Relaxed structures from a DFT study of interstitial Ni in SrTiO3 (Pm-3m)

They can include metastable forms and reference structures, such as a clean host or a free molecule. Learned potentials proposed many of the starting structures, and made any amorphous part.

A periodic cell (NiO36Sr12Ti12, charge +2), relaxed in r2SCAN:
61
Lattice="3.9067 7.8133 3.9067 3.9067 3.9067 -7.8133 -3.9067 7.8133 -3.9067" pbc="T T T"
Ti 1.936 9.713 -9.724
Ti 1.95 13.701 -9.733
Sr -0.038 11.734 -7.853
O 1.959 5.874 -7.833
Sr 0.006 7.785 -7.792
Sr 3.873 7.758 -7.817
O -1.863 9.699 -7.8
O 1.831 9.829 -7.838
O 2.021 13.612 -7.843
Sr 3.876 15.638 -7.811
O 3.897 9.739 -6.035
O 0.005 13.612 -5.951
O 3.864 17.572 -5.967
Ti 1.931 5.849 -5.87
O 1.985 7.818 -5.89
Ti -1.964 9.81 -5.918
Ti 1.956 9.797 -5.882
O 5.778 11.72 -5.904
Ti 1.939 13.661 -5.866
O 1.886 15.614 -5.913
O 3.896 5.834 -5.815
O -1.98 7.81 -5.77
O 0.014 9.763 -5.771
O 1.988 11.725 -5.817
O 3.869 13.727 -5.784
Sr 0.008 3.946 -3.917
O 1.915 5.833 -3.901
O -1.873 5.946 -3.902
Ni -1.966 7.804 -3.914
Sr 3.941 7.798 -3.914
Sr 0.506 7.853 -3.901
O -2.059 9.66 -3.925
O 2.104 9.767 -3.903
O 5.674 9.761 -3.923
Sr -0.004 11.693 -3.924
Sr 3.837 11.722 -3.916
Sr 7.279 11.669 -3.926
O 1.847 13.726 -3.891
O -1.952 7.803 -2.058
O 0.008 9.753 -2.073
Ti 1.919 13.639 -2
O 3.887 13.69 -2.016
O 1.943 3.872 -1.919
O 0.008 5.842 -1.858
Ti 1.964 5.851 -1.928
O 2.003 7.802 -1.92
Ti 5.827 9.714 -1.95
Ti 1.97 9.788 -1.922
O 1.936 11.743 -1.932
O 5.803 11.709 -1.934
O 3.885 9.786 -1.792
O -0.041 13.678 -1.843
O 2.072 5.835 -0.008
Sr 0.005 7.806 -0.03
Sr 3.87 7.812 0.007
O 1.806 9.789 -0.004
O 3.867 9.769 1.85
O 1.937 3.875 1.911
Ti 1.905 5.834 1.904
Ti 1.914 9.767 1.91
O 1.934 11.743 1.918

A periodic cell (NiO36Sr12Ti12, charge +4, atomic moments summing to 1.8 μB), relaxed in r2SCAN:
61
Lattice="3.9067 7.8133 3.9067 3.9067 3.9067 -7.8133 -3.9067 7.8133 -3.9067" pbc="T T T"
Ti 1.952 9.69 -9.682
Ti 1.958 13.76 -9.692
Sr 3.869 7.802 -7.807
O 1.92 9.834 -7.837
Sr -0.033 11.745 -7.842
O 1.923 13.633 -7.844
Sr 3.874 15.651 -7.806
Ti -1.986 9.857 -5.967
O 3.909 5.847 -5.926
Ti 1.938 5.871 -5.874
O 1.972 7.827 -5.889
O 3.895 9.726 -5.923
Ti 1.957 9.823 -5.859
O 5.75 11.729 -5.89
Ti 1.937 13.685 -5.871
Ti 5.797 13.681 -5.908
O 3.876 13.755 -5.893
O 1.879 15.622 -5.894
O 3.886 17.58 -5.898
O -0.031 5.887 -5.814
O -0.007 9.78 -5.843
O 1.997 11.737 -5.846
O 0.002 13.606 -5.845
O -1.939 7.821 -5.709
Sr 0.006 3.934 -3.934
O 2.005 5.845 -3.908
O -1.986 6.032 -3.91
Ni -1.969 7.821 -3.916
Sr 0.521 7.83 -3.893
Sr 3.947 7.839 -3.912
O -1.951 9.61 -3.923
O 5.779 9.739 -3.929
O 2.005 9.81 -3.902
Sr -0.004 11.71 -3.937
Sr 3.834 11.712 -3.927
Sr 7.26 11.717 -3.943
O 1.953 13.725 -3.897
O 5.777 13.703 -3.923
Sr 3.904 15.619 -3.9
O 1.958 17.525 -3.903
O -1.996 7.822 -2.122
O -0.016 5.916 -1.991
O -0.011 9.722 -1.985
Ti 5.822 9.734 -1.978
O -1.934 11.704 -2.032
Ti 1.916 13.602 -2.049
O 1.906 3.891 -1.913
Ti 1.982 5.864 -1.933
O 2.031 7.819 -1.943
Ti 1.975 9.777 -1.916
O 3.888 9.822 -1.908
O 5.811 11.72 -1.944
O 1.905 11.751 -1.892
O -0.019 13.734 -1.941
O 1.948 5.871 -0.019
Sr 0.009 7.82 -0.004
Sr 3.864 7.822 -0.019
O 1.927 9.771 -0.001
Ti 1.897 5.862 1.89
O 1.971 11.75 1.892
O 3.893 9.726 1.972

A periodic cell (NiO36Sr12Ti12), relaxed in r2SCAN:
61
Lattice="3.9067 7.8133 3.9067 3.9067 3.9067 -7.8133 -3.9067 7.8133 -3.9067" pbc="T T T"
O -0.01 9.824 -9.784
O 1.893 7.794 -9.498
O 1.92 13.556 -7.851
Sr -0.013 7.817 -7.77
Sr 3.893 7.833 -7.802
O 1.935 9.949 -7.812
Sr 0 11.743 -7.843
Sr 3.826 15.602 -7.833
O 3.903 5.809 -5.962
O 2.006 7.832 -5.981
O 3.917 9.841 -5.952
O 1.994 15.641 -6.01
Ti 1.92 5.889 -5.854
Ti 1.968 9.819 -5.909
Ti 5.838 9.758 -5.875
O 3.891 13.638 -5.935
Ti 1.938 13.688 -5.859
Ti 5.818 13.735 -5.884
O 0.001 5.93 -5.778
O 0.029 9.729 -5.81
Ti -1.956 9.789 -5.808
O 1.92 3.916 -5.732
O 5.799 7.835 -5.701
O -2.011 7.85 -5.705
O 1.917 11.743 -5.733
Sr 0.063 3.89 -3.902
O 2.041 6.003 -3.913
Ni -1.957 7.162 -3.903
Sr 3.961 7.827 -3.892
Sr 0.408 7.924 -3.895
O 2.1 9.671 -3.921
O 5.774 9.894 -3.916
O -1.929 10.108 -3.918
Sr 0.016 11.747 -3.916
Sr 3.854 11.722 -3.943
Sr 7.393 11.796 -3.925
O 5.72 13.56 -3.894
O 1.994 13.848 -3.923
O 1.974 17.435 -3.887
O 2.026 3.921 -2.155
O 2.02 11.702 -2.207
O -1.862 7.845 -2.104
Ti -1.962 5.813 -1.961
O 0.018 5.794 -1.968
Ti -1.971 9.774 -1.997
O 0.029 9.833 -1.992
O -0.007 13.625 -1.957
Ti 1.94 13.631 -1.951
O -0.012 2.023 -1.91
Ti 1.961 5.848 -1.937
O 3.923 5.919 -1.93
O 3.922 9.723 -1.87
Ti 1.987 9.824 -1.941
Ti 5.859 9.755 -1.912
O 1.927 7.828 -1.825
O 1.974 5.717 -0.017
Sr -0.007 7.837 -0.046
Sr 3.905 7.816 0.029
O 1.954 9.976 0.004
O 1.935 13.156 0.002
O 1.987 7.834 1.814

A periodic cell (NiO36Sr12Ti12, charge +1, atomic moments summing to 1 μB), relaxed in r2SCAN:
61
Lattice="3.9067 7.8133 3.9067 3.9067 3.9067 -7.8133 -3.9067 7.8133 -3.9067" pbc="T T T"
Ti 1.933 9.747 -9.759
Ti 1.948 13.671 -9.767
O 1.953 15.611 -9.76
O 1.944 11.711 -9.734
O 1.963 5.87 -7.827
Sr -0.001 7.8 -7.797
Sr 3.864 7.771 -7.831
O -1.847 9.762 -7.809
O 1.816 9.759 -7.834
Sr -0.031 11.724 -7.843
O 2.031 13.679 -7.829
Sr 3.875 15.643 -7.82
O 3.897 9.728 -6.045
O 0.004 13.61 -5.956
O 3.868 17.574 -5.987
Ti 1.938 5.857 -5.866
O 1.982 7.805 -5.879
Ti 5.811 9.731 -5.899
Ti -1.967 9.773 -5.882
Ti 1.957 9.794 -5.897
O 1.99 11.711 -5.875
O 5.766 11.72 -5.902
Ti 1.937 13.672 -5.868
Ti 5.815 13.692 -5.897
O 1.886 15.623 -5.86
O 3.897 5.83 -5.814
O 3.872 13.725 -5.778
O 0.007 9.76 -5.747
Sr 0.009 3.938 -3.904
O -1.872 5.828 -3.908
O 1.914 5.839 -3.908
Ni -1.969 7.815 -3.915
Sr 0.497 7.846 -3.893
Sr 3.961 7.791 -3.914
O -2.066 9.798 -3.921
O 2.115 9.761 -3.916
O 5.667 9.76 -3.912
Sr 0 11.692 -3.913
Sr 3.821 11.733 -3.912
Sr 7.287 11.672 -3.934
O 1.844 13.655 -3.905
O 0.005 9.731 -2.086
O 1.929 3.887 -1.966
O 1.923 11.724 -1.97
O 5.8 11.715 -1.95
Ti 1.928 13.662 -1.968
O 3.887 13.691 -2.015
O 1.933 15.625 -2.003
Ti 1.965 5.826 -1.929
O 0.005 5.867 -1.865
O 2.017 7.801 -1.927
Ti 5.823 9.735 -1.927
Ti 1.969 9.787 -1.926
O 3.885 9.792 -1.783
O -0.036 13.697 -1.837
O 2.073 5.822 -0.008
Sr -0.003 7.816 -0.029
Sr 3.877 7.798 0.017
O 1.801 9.79 -0.007
O 3.87 9.748 1.851
O 1.948 11.729 1.946

A periodic cell (NiO36Sr12Ti12, charge +3, atomic moments summing to 0.9 μB), relaxed in r2SCAN:
61
Lattice="3.9067 7.8133 3.9067 3.9067 3.9067 -7.8133 -3.9067 7.8133 -3.9067" pbc="T T T"
Ti 1.945 9.674 -9.706
Ti 1.953 13.75 -9.717
Sr 3.872 7.771 -7.81
O 1.879 9.838 -7.846
Sr -0.037 11.732 -7.837
O 1.98 13.604 -7.844
Sr 3.876 15.641 -7.802
O 3.898 9.735 -5.983
O 3.905 5.813 -5.855
Ti 1.937 5.854 -5.868
O 1.991 7.813 -5.895
Ti -1.977 9.848 -5.935
Ti 1.956 9.802 -5.875
O 5.766 11.719 -5.897
O 0.003 13.611 -5.902
Ti 1.938 13.667 -5.867
Ti 5.812 13.663 -5.901
O 1.893 15.613 -5.908
O 3.873 17.59 -5.922
O 0.002 9.745 -5.812
O 1.983 11.722 -5.825
O 3.873 13.725 -5.832
O -1.971 7.81 -5.685
Sr 0.002 3.938 -3.925
O 1.953 5.832 -3.902
O -1.929 5.959 -3.906
Ni -1.97 7.809 -3.913
Sr 0.526 7.835 -3.906
Sr 3.945 7.814 -3.912
O -2.009 9.659 -3.921
O 5.724 9.745 -3.921
O 2.058 9.778 -3.906
Sr -0.002 11.694 -3.933
Sr 3.837 11.708 -3.917
Sr 7.256 11.686 -3.922
O 1.897 13.731 -3.888
O 5.83 13.691 -3.926
Sr 3.912 15.603 -3.897
O 1.998 17.498 -3.888
O -1.967 7.807 -2.14
O -0.003 9.719 -2.03
Ti 5.824 9.718 -1.953
O -1.952 11.698 -2.003
Ti 1.921 13.586 -2.017
O 3.878 13.71 -1.971
O 1.927 3.882 -1.924
O -0.002 5.883 -1.914
Ti 1.97 5.858 -1.928
O 2.018 7.803 -1.931
Ti 1.97 9.763 -1.913
O 1.922 11.731 -1.916
O 5.792 11.71 -1.933
O -0.028 13.709 -1.891
O 3.884 9.788 -1.844
O 2.018 5.843 -0.011
Sr 0.003 7.809 -0.006
Sr 3.872 7.806 -0.009
O 1.857 9.771 -0.004
Ti 1.903 5.852 1.898
O 3.878 9.733 1.899
O 1.949 11.734 1.907

A periodic cell (NiO36Sr12Ti12, charge +1, atomic moments summing to 1 μB), relaxed in r2SCAN:
61
Lattice="3.9067 7.8133 3.9067 3.9067 3.9067 -7.8133 -3.9067 7.8133 -3.9067" pbc="T T T"
Ti 1.934 13.645 -9.772
O 1.874 7.823 -9.667
Ti 1.956 9.748 -9.738
O -0.007 9.805 -9.628
O 1.95 15.612 -9.597
Sr 3.885 7.862 -7.798
O 1.998 9.887 -7.777
Sr -0.007 11.726 -7.819
Sr 3.917 11.655 -7.801
O 1.943 13.502 -7.792
Sr 3.848 15.14 -7.822
Ni 3.983 17.568 -7.69
O 2.001 15.605 -5.959
O 1.968 7.827 -5.95
O -0.008 9.734 -5.859
Ti 5.838 9.743 -5.861
Ti -1.94 9.786 -5.89
Ti 5.839 13.664 -5.863
O -0.015 5.909 -5.846
Ti 1.911 5.877 -5.824
O 3.889 5.878 -5.831
Ti 1.931 9.756 -5.846
O 3.928 9.799 -5.806
Ti 1.903 13.635 -5.823
O 3.896 13.58 -5.847
O 1.91 3.925 -5.732
O -2.016 7.832 -5.724
O 1.908 11.699 -5.685
O -1.87 5.748 -3.878
O 1.93 5.988 -3.882
Sr -0.034 7.815 -3.896
Sr 3.905 7.797 -3.908
O 1.944 9.626 -3.887
O -1.97 9.92 -3.894
O 5.894 9.899 -3.867
Sr -0.019 11.7 -3.881
Sr 3.918 11.718 -3.892
O 5.811 13.633 -3.888
O 1.937 13.781 -3.875
Sr 3.897 15.606 -3.912
O 1.906 17.465 -3.892
O 1.998 3.917 -2.068
O -1.975 7.815 -2.078
Ti 1.943 5.855 -1.958
O -0.004 9.723 -1.966
Ti 1.978 9.733 -1.986
O 3.912 9.711 -1.962
O 1.98 11.694 -2.036
Ti 1.954 13.67 -1.959
O -0.015 2.064 -1.937
O 0.004 5.828 -1.888
O 3.906 5.886 -1.937
Ti 5.837 9.756 -1.932
O 0.014 13.614 -1.895
O 1.942 7.788 -1.81
Sr -0.012 0.469 -0.029
O 1.976 5.74 0.048
Sr 3.885 7.811 0.024
O 1.972 9.816 0.01
Sr 3.882 11.697 0.008
O 2.025 7.818 1.899

A periodic cell (NiO36Sr12Ti12), relaxed in r2SCAN:
61
Lattice="3.9067 7.8133 3.9067 3.9067 3.9067 -7.8133 -3.9067 7.8133 -3.9067" pbc="T T T"
Ti 1.845 9.758 -9.715
O 1.878 11.721 -9.68
Sr 3.894 3.931 -7.806
O 2.055 5.858 -7.792
Sr 3.875 7.808 -7.767
O 1.841 9.7 -7.794
O -1.85 9.816 -7.777
Sr 3.88 11.716 -7.767
Sr 0.002 12.183 -7.815
O 2.04 13.731 -7.791
Ni -0.009 9.758 -7.338
O 3.933 17.555 -6.344
O 3.914 9.754 -5.988
O -1.903 7.798 -5.865
O 1.898 11.711 -5.89
O 5.819 15.6 -5.852
O 2.084 3.903 -5.833
Ti 1.957 5.861 -5.824
O 1.88 7.813 -5.801
Ti -1.936 9.766 -5.779
Ti 1.942 9.753 -5.776
Ti 5.839 9.761 -5.791
O 5.91 11.7 -5.798
Ti 1.948 13.641 -5.82
O 3.916 13.55 -5.781
O 2.063 15.625 -5.755
O 3.899 6.004 -5.734
O 0.003 9.776 -5.439
Sr 0.026 3.914 -3.859
O 1.849 5.842 -3.866
O -1.712 5.878 -3.88
O -2.164 9.726 -3.855
O 5.665 9.728 -3.892
O 2.185 9.798 -3.855
O 1.89 13.604 -3.872
Sr 3.913 15.16 -3.921
Sr 0.014 7.767 -3.83
Sr 3.92 7.854 -3.839
Sr 3.941 11.659 -3.848
Sr 0.015 11.773 -3.84
O -0.007 9.737 -2.077
O 3.931 5.949 -1.987
O 1.948 7.822 -1.958
Ti -1.92 9.788 -1.966
O -1.889 11.732 -1.978
O 3.939 13.552 -2.027
O 1.98 3.918 -1.874
Ti 1.894 5.871 -1.854
Ti 2.011 9.757 -1.917
Ti 5.962 9.752 -1.883
O 1.934 11.694 -1.871
O -0.001 5.866 -1.773
O 3.947 9.765 -1.776
O 0.035 13.672 -1.78
Ti 1.94 13.651 -1.843
O 2.096 5.912 0.036
Sr 3.947 7.786 0.031
O 1.848 9.704 0.02
Sr 0.004 11.649 0.005
Ti 1.994 9.733 1.938
O 3.909 9.765 1.85

A periodic cell (NiO78Sr26Ti26, charge +2), relaxed in r2SCAN:
131
Lattice="11.72 3.9067 0 0 11.72 -3.9067 3.9067 0 11.72" pbc="T T T"
O 1.952 7.832 -2.001
O 7.829 9.737 -1.965
Ti 9.771 9.756 -1.953
O 1.952 11.722 -2.048
O 9.759 11.715 -1.956
O 11.705 13.684 -2.021
O 5.847 7.811 -1.944
Ti 1.953 9.721 -1.902
Ti 5.889 9.744 -1.93
O 3.92 9.775 -1.907
O 11.726 9.769 -1.925
O 5.914 11.715 -1.919
Ti 9.748 13.646 -1.919
O 7.813 13.672 -1.841
O 1.892 1.856 -0.002
Sr 3.931 3.908 0.003
Sr 7.744 3.92 0.003
Sr 11.201 3.892 -0.001
O 1.984 5.889 -0.014
O 5.836 5.864 0.008
O 9.737 5.884 -0.001
Sr 3.926 7.803 0.012
Sr 7.82 7.802 0.009
Sr 11.692 7.802 0.002
O 5.916 9.748 0.013
O 1.896 9.811 -0.021
O 9.742 9.766 0.003
Sr 3.929 11.72 -0.012
Sr 7.817 11.71 0.006
Sr 11.702 11.705 0.013
O 9.833 13.659 0.008
O 3.924 1.946 1.884
O 1.958 3.892 1.893
Ti 1.95 5.891 1.938
O 1.954 7.82 1.926
O 3.906 9.771 1.89
Ti 5.858 9.772 1.939
Ti 9.764 9.769 1.948
O 11.726 9.758 1.92
O 5.858 11.719 1.944
O 7.81 13.672 1.9
Ti 1.957 2.012 2
Ti 5.884 1.984 1.981
O 5.873 3.914 1.968
O 9.711 3.913 1.978
O 3.904 5.853 1.974
Ti 5.855 5.878 1.966
O 7.797 5.891 1.952
Ti 9.742 5.886 1.986
O 11.709 5.86 1.992
O 5.842 7.824 1.989
O 9.761 7.82 1.956
Ti 1.953 9.783 1.97
O 7.809 9.768 2.01
O 9.771 11.719 1.964
Ti 9.768 13.674 1.953
O 11.725 13.677 2.007
O 2.012 1.914 3.883
O 5.79 1.969 3.92
Sr 3.92 3.927 3.913
Sr 7.822 3.918 3.914
Sr 11.692 3.913 3.898
O 5.872 5.868 3.928
O 9.722 5.874 3.913
Sr 3.894 7.794 3.899
Sr 7.822 7.806 3.906
Sr 11.712 7.823 3.907
O 5.803 9.808 3.93
O 9.813 9.755 3.9
O 13.662 9.76 3.885
Sr 3.886 11.722 3.917
Sr 7.842 11.715 3.914
Sr 11.713 11.71 3.899
O 9.701 13.691 3.898
O 13.746 13.66 3.893
O 11.722 13.677 5.747
Ti 5.861 1.938 5.842
O 9.765 3.91 5.849
O 3.911 5.869 5.84
O 11.726 5.861 5.804
O 13.694 7.805 5.825
Ti 5.856 9.71 5.813
Ti 9.791 9.74 5.826
O 7.828 9.769 5.821
Ti 13.678 9.75 5.846
O 9.824 11.717 5.834
O 13.662 11.715 5.844
Ti 13.65 13.645 5.83
Ti 9.787 13.701 5.823
O 1.957 0.003 5.869
O 3.909 1.95 5.922
O 5.861 3.901 5.887
Ti 5.863 5.83 5.874
O 7.809 5.871 5.893
Ti 9.771 5.858 5.865
Ti 13.676 5.856 5.873
O 5.859 7.83 5.919
O 9.774 7.809 5.857
O 11.738 9.739 5.862
O 3.892 9.775 5.93
O 5.863 11.719 5.957
O 5.917 1.91 7.835
Sr 3.889 3.919 7.8
Sr 7.832 3.923 7.799
Sr 11.718 3.919 7.806
O 5.83 5.832 7.827
O 9.793 5.864 7.809
O 13.619 5.88 7.8
Sr 3.883 7.813 7.81
Sr 7.843 7.825 7.811
Sr 11.715 7.826 7.803
O 9.798 9.744 7.814
O 13.7 9.765 7.805
O 5.924 9.866 7.815
Ni 5.861 11.721 7.814
Sr 8.334 11.737 7.814
Sr 11.79 11.708 7.809
O 9.89 13.684 7.816
O 13.552 13.665 7.81
O 3.895 1.946 9.722
Ti 5.862 2 9.715
O 13.622 3.913 9.732
O 7.809 5.859 9.738
Ti 13.647 5.884 9.741
O 7.83 1.945 9.834
O 5.862 3.889 9.815
O 9.775 3.914 9.769
Ti 5.861 5.861 9.766
Ti 9.765 5.872 9.765
O 11.707 5.891 9.778
O 13.688 7.817 9.757

A periodic cell (NiO78Sr26Ti26, charge +4, atomic moments summing to 1.8 μB), relaxed in r2SCAN:
131
Lattice="11.72 3.9067 0 0 11.72 -3.9067 3.9067 0 11.72" pbc="T T T"
O 5.94 13.695 -3.904
O 1.942 11.721 -2.095
O 1.964 7.833 -2.025
O 3.9 9.8 -1.983
Ti 9.776 9.757 -1.953
O 9.756 11.714 -1.952
O 11.723 13.683 -1.984
O 5.824 7.814 -1.942
Ti 1.961 9.687 -1.857
Ti 5.903 9.738 -1.938
O 7.825 9.724 -1.921
O 5.921 11.716 -1.921
Ti 9.745 13.648 -1.916
O 7.813 13.68 -1.889
O 1.957 1.781 0
Sr 3.944 3.929 0.009
Sr 7.73 3.917 0.009
Sr 11.164 3.904 -0.002
O 1.946 5.905 -0.015
O 5.871 5.86 0.01
O 9.692 5.877 0
Sr 3.936 7.79 0.029
Sr 7.815 7.802 0.014
Sr 11.672 7.828 0.007
O 1.949 9.82 -0.018
O 5.848 9.752 0.005
O 9.781 9.76 0.003
Sr 3.943 11.72 0.011
Sr 7.821 11.706 0.007
Sr 11.687 11.697 0.031
O 9.794 13.657 0.007
O 3.905 1.926 1.92
O 1.958 3.89 1.871
O 11.724 5.846 1.921
Ti 1.946 5.906 1.939
O 3.903 5.856 1.943
O 1.951 7.823 1.93
O 3.904 9.769 1.949
Ti 5.856 9.767 1.92
Ti 9.759 9.769 1.945
O 5.856 11.717 1.942
O 7.809 13.67 1.944
Ti 1.955 2.046 2.045
Ti 5.892 1.981 1.978
O 5.856 3.91 1.975
O 9.719 3.907 1.985
Ti 5.853 5.877 1.974
O 7.799 5.877 1.995
Ti 9.735 5.887 1.989
O 5.846 7.821 1.986
O 9.765 7.811 1.959
Ti 1.951 9.787 1.991
O 7.806 9.761 1.957
O 11.721 9.753 1.96
O 9.768 11.716 1.967
Ti 9.766 13.674 1.954
O 11.724 13.677 1.965
O 1.957 1.904 3.886
O 5.832 1.964 3.915
Sr 3.928 3.938 3.926
Sr 7.824 3.918 3.917
Sr 11.678 3.912 3.926
O 1.973 5.845 3.883
O 5.839 5.875 3.933
O 9.781 5.872 3.911
Sr 3.884 7.782 3.889
Sr 7.83 7.793 3.898
Sr 11.703 7.834 3.917
O 5.856 9.816 3.93
O 9.752 9.754 3.905
Sr 3.869 11.72 3.897
Sr 7.854 11.715 3.888
Sr 11.708 11.709 3.898
O 9.74 13.69 3.902
O 13.701 13.662 3.901
Ti 5.862 1.932 5.824
O 9.765 3.911 5.848
O 13.687 7.805 5.83
Ti 5.857 9.673 5.77
Ti 9.797 9.741 5.825
O 11.733 9.749 5.821
Ti 13.68 9.75 5.841
O 9.814 11.72 5.83
O 13.677 11.717 5.841
Ti 13.639 13.646 5.837
Ti 9.787 13.7 5.823
O 11.721 13.667 5.798
O 3.909 1.951 5.867
O 5.862 3.897 5.886
O 13.677 3.91 5.873
Ti 5.866 5.814 5.876
O 3.909 5.865 5.873
O 7.811 5.873 5.855
Ti 9.774 5.858 5.869
O 11.727 5.866 5.859
Ti 13.677 5.86 5.894
O 5.855 7.829 5.945
O 9.768 7.816 5.856
O 3.908 9.794 5.896
O 7.81 9.78 5.895
O 5.871 11.719 6.005
O 5.864 1.9 7.834
Sr 3.876 3.93 7.786
Sr 7.845 3.929 7.784
Sr 11.711 3.921 7.808
O 5.866 5.814 7.831
O 9.752 5.866 7.812
O 13.685 5.875 7.811
Sr 3.868 7.791 7.806
Sr 7.86 7.799 7.808
Sr 11.717 7.825 7.801
O 9.841 9.749 7.816
O 13.661 9.766 7.806
O 5.857 9.938 7.816
Ni 5.86 11.72 7.815
Sr 8.369 11.723 7.817
Sr 11.802 11.711 7.806
O 13.594 13.652 7.813
Ti 5.85 2.033 9.672
O 13.612 3.911 9.736
O 11.708 5.903 9.736
O 3.914 1.919 9.799
O 7.811 1.944 9.801
O 5.849 3.887 9.841
O 9.777 3.912 9.767
O 7.807 5.845 9.776
O 3.913 5.874 9.76
Ti 5.859 5.86 9.768
Ti 9.756 5.871 9.767
Ti 13.629 5.889 9.752
O 13.709 7.812 9.758

A periodic cell (NiO78Sr26Ti26), relaxed in r2SCAN:
131
Lattice="11.72 3.9067 0 0 11.72 -3.9067 3.9067 0 11.72" pbc="T T T"
O 1.985 11.741 -2.118
O 3.918 9.719 -1.953
Ti 9.755 9.769 -1.958
O 9.784 11.719 -2.046
O 11.712 13.684 -1.964
Ti 1.957 9.694 -1.945
Ti 5.868 9.764 -1.923
O 7.822 9.799 -1.924
O 5.85 11.728 -1.856
O 7.822 13.643 -1.886
Ti 9.765 13.669 -1.948
O 1.927 7.76 -1.648
O 1.954 2.261 -0.001
Sr 3.932 3.928 -0.005
Sr 7.766 3.921 -0.007
Sr 11.305 4.016 -0.012
O 1.932 5.631 0.015
O 9.662 5.838 -0.002
O 5.901 5.971 -0.007
Sr 3.929 7.811 0.018
Sr 7.812 7.821 0.013
Sr 11.678 7.827 -0.005
O 5.863 9.643 -0.004
O 1.947 9.944 0.018
O 9.788 9.862 0.005
Sr 3.914 11.723 -0.02
Sr 7.812 11.726 0.011
Sr 11.699 11.718 0.015
O 9.789 13.586 0.004
O 5.908 3.915 1.818
O 1.981 7.809 1.803
O 5.886 11.727 1.793
Ti 1.953 1.973 1.905
O 3.927 1.989 1.912
Ti 1.946 5.843 1.934
O 3.91 5.835 1.921
O 11.707 5.845 1.912
O 9.787 7.831 1.887
O 7.814 9.744 1.945
Ti 1.953 9.768 1.922
O 3.909 9.794 1.943
Ti 9.767 13.682 1.947
Ti 5.891 2.009 2.001
O 9.727 3.918 2.024
Ti 5.851 5.88 1.988
O 7.804 5.911 2.009
Ti 9.734 5.903 1.976
Ti 5.854 9.798 1.983
Ti 9.757 9.787 1.956
O 11.722 9.797 1.971
O 9.74 11.727 2.047
O 11.722 13.643 1.974
O 5.829 7.814 2.09
O 1.931 3.906 2.17
O 1.954 1.787 3.895
O 5.843 2.105 3.91
Sr 3.897 3.905 3.912
Sr 7.819 3.92 3.922
Sr 11.716 3.908 3.87
O 5.824 5.657 3.895
O 1.981 6.008 3.909
O 9.79 5.954 3.903
Sr 3.888 7.809 3.889
Sr 7.829 7.828 3.904
Sr 11.714 7.813 3.902
O 9.759 9.693 3.907
O 5.866 9.947 3.889
Sr 3.898 11.723 3.925
Sr 7.821 11.731 3.941
Sr 11.725 11.717 3.899
O 13.699 13.547 3.901
O 9.743 13.781 3.898
O 5.876 7.766 5.561
O 13.696 7.811 5.722
O 7.812 1.984 5.85
O 9.801 3.907 5.756
O 7.816 5.831 5.829
Ti 13.678 5.838 5.822
O 11.728 9.729 5.823
Ti 13.669 9.751 5.831
O 9.808 11.728 5.778
Ti 9.798 13.714 5.834
O 11.727 13.712 5.785
Ti 13.67 13.654 5.821
O 3.907 1.929 5.862
Ti 5.86 1.962 5.899
O 3.905 5.874 5.888
Ti 5.857 5.881 5.863
Ti 9.774 5.853 5.865
O 11.725 5.882 5.862
O 9.759 7.81 5.938
O 3.9 9.73 5.867
Ti 5.857 9.706 5.861
O 7.825 9.77 5.865
Ti 9.776 9.759 5.85
O 5.84 3.899 6.032
O 13.65 3.911 6.013
O 5.837 11.743 6.041
O 13.633 11.721 5.972
O 5.862 1.774 7.828
Sr 3.898 3.914 7.807
Sr 7.814 3.918 7.813
Sr 11.726 3.917 7.794
O 9.74 5.765 7.798
O 13.684 5.996 7.807
O 5.885 6.065 7.81
Sr 3.831 7.77 7.809
Sr 7.898 7.782 7.813
Sr 11.718 7.83 7.793
O 5.862 9.191 7.814
O 13.648 9.669 7.81
O 9.823 9.851 7.81
Ni 5.862 10.998 7.822
Sr 11.766 11.727 7.813
Sr 8.23 11.832 7.815
O 9.886 13.632 7.804
O 13.604 13.757 7.812
O 5.888 3.91 9.553
O 13.686 3.919 9.668
O 3.907 5.826 9.744
O 11.712 5.839 9.708
Ti 13.639 5.901 9.717
O 9.813 7.812 9.651
O 7.832 1.938 9.805
O 3.891 1.992 9.799
Ti 5.858 1.985 9.801
O 9.756 3.922 9.844
Ti 5.856 5.871 9.769
O 7.82 5.884 9.788
Ti 9.768 5.879 9.778
O 13.63 7.829 9.855
